Relaxed structures: MoGeC2

A uniaxial stress strained MoGeC2 along [0001]. Positive strain is tensile. Indices refer to the conventional cell of the ordered crystal (P3m1). The atoms and the rest of the lattice relaxed, so that the only stress is the imposed one.

MoGeC2 (P3m1), +1.5% uniaxial strain along [0001], relaxed in PBEsol:
{"group": "P3m1", "cell": {"a": 3.174, "c": 11.309}, "sites": [["C", "1a", 0, 0, 0.2632], ["C", "1b", "1/3", "2/3", 0.7443], ["C", "1c", "2/3", "1/3", 0.0078], ["C", "1c", "2/3", "1/3", 0.5009], ["Ge", "1a", 0, 0, 0.4416], ["Ge", "1c", "2/3", "1/3", 0.6812], ["Mo", "1b", "1/3", "2/3", 0.9292], ["Mo", "1c", "2/3", "1/3", 0.1838]]}

MoGeC2 (P3m1), +3% uniaxial strain along [0001], relaxed in PBEsol:
{"group": "P3m1", "cell": {"a": 3.162, "c": 11.477}, "sites": [["C", "1a", 0, 0, 0.2639], ["C", "1b", "1/3", "2/3", 0.7447], ["C", "1c", "2/3", "1/3", 0.0079], ["C", "1c", "2/3", "1/3", 0.5015], ["Ge", "1a", 0, 0, 0.4418], ["Ge", "1c", "2/3", "1/3", 0.6809], ["Mo", "1b", "1/3", "2/3", 0.9283], ["Mo", "1c", "2/3", "1/3", 0.1831]]}

MoGeC2 (P3m1), +4.5% uniaxial strain along [0001], relaxed in PBEsol:
{"group": "P3m1", "cell": {"a": 3.15, "c": 11.644}, "sites": [["C", "1a", 0, 0, 0.2643], ["C", "1b", "1/3", "2/3", 0.7452], ["C", "1c", "2/3", "1/3", 0.0079], ["C", "1c", "2/3", "1/3", 0.5019], ["Ge", "1a", 0, 0, 0.442], ["Ge", "1c", "2/3", "1/3", 0.6808], ["Mo", "1b", "1/3", "2/3", 0.9275], ["Mo", "1c", "2/3", "1/3", 0.1824]]}

MoGeC2 (P3m1), +4.5% uniaxial strain along [0001], other dimensions held, relaxed in PBEsol:
{"group": "P3m1", "cell": {"a": 3.188, "c": 11.644}, "sites": [["C", "1a", 0, 0, 0.2623], ["C", "1b", "1/3", "2/3", 0.7457], ["C", "1c", "2/3", "1/3", 0.0078], ["C", "1c", "2/3", "1/3", 0.501], ["Ge", "1a", 0, 0, 0.4418], ["Ge", "1c", "2/3", "1/3", 0.6819], ["Mo", "1b", "1/3", "2/3", 0.9289], ["Mo", "1c", "2/3", "1/3", 0.1825]]}
